Relaxed structures: Pb5Se4Te

In Pb5Se4Te, every Pb atom was replaced by Ge, Cd or Sn. Each began in the structure of Pb5Se4Te, and the atoms and the lattice relaxed within its symmetry.

Cd5Se4Te (Immm), unstable to distortion according to a learned potential, relaxed in PBEsol (VASP):
{"group": "Immm", "cell": {"a": 3.999, "b": 5.746, "c": 20.334}, "sites": [["Cd", "2a", 0, 0, 0], ["Cd", "4i", 0, 0, 0.197], ["Cd", "4i", 0, 0, 0.3902], ["Se", "4j", 0, 0.5, 0.2041], ["Se", "4j", 0, 0.5, 0.3989], ["Te", "2d", 0, 0.5, 0]]}

Sn5Se4Te (Immm), held on the lattice of Pb5Se4Te, relaxed in r2SCAN (VASP):
{"group": "Immm", "cell": {"a": 4.415, "b": 6.266, "c": 22.088}, "sites": [["Se", "4j", 0, 0.5, 0.2027], ["Se", "4j", 0, 0.5, 0.3993], ["Sn", "2a", 0, 0, 0], ["Sn", "4i", 0, 0, 0.1985], ["Sn", "4i", 0, 0, 0.3933], ["Te", "2d", 0, 0.5, 0]]}

Sn5Se4Te (Immm), held on the lattice of Pb5Se4Te, relaxed in PBEsol (VASP):
{"group": "Immm", "cell": {"a": 4.36, "b": 6.185, "c": 21.808}, "sites": [["Se", "4j", 0, 0.5, 0.203], ["Se", "4j", 0, 0.5, 0.3998], ["Sn", "2a", 0, 0, 0], ["Sn", "4i", 0, 0, 0.1984], ["Sn", "4i", 0, 0, 0.3932], ["Te", "2d", 0, 0.5, 0]]}
